Relaxed structures: CaCO3

In CaCO3, a fraction x of the Ca atoms was replaced by Sr. Every composition used one cell of 10 atoms with 2 of these sites, and the atoms and the lattice relaxed.

SrCaC2O6 (R-3), relaxed in LDA (Quantum ESPRESSO):
{"group": "R-3", "cell": {"a": 5.053, "c": 17.021}, "sites": [["C", "6c", 0, 0, 0.2472], ["Ca", "3b", 0, 0, 0.5], ["O", "18f", 0.0284, 0.7613, 0.2477], ["Sr", "3a", 0, 0, 0]]}

SrCO3 (R-3c), relaxed in LDA (Quantum ESPRESSO):
{"group": "R-3c", "cell": {"a": 5.146, "c": 17.824}, "sites": [["C", "6a", 0, 0, 0.25], ["O", "18e", 0, 0.2497, 0.75], ["Sr", "6b", 0, 0, 0]]}
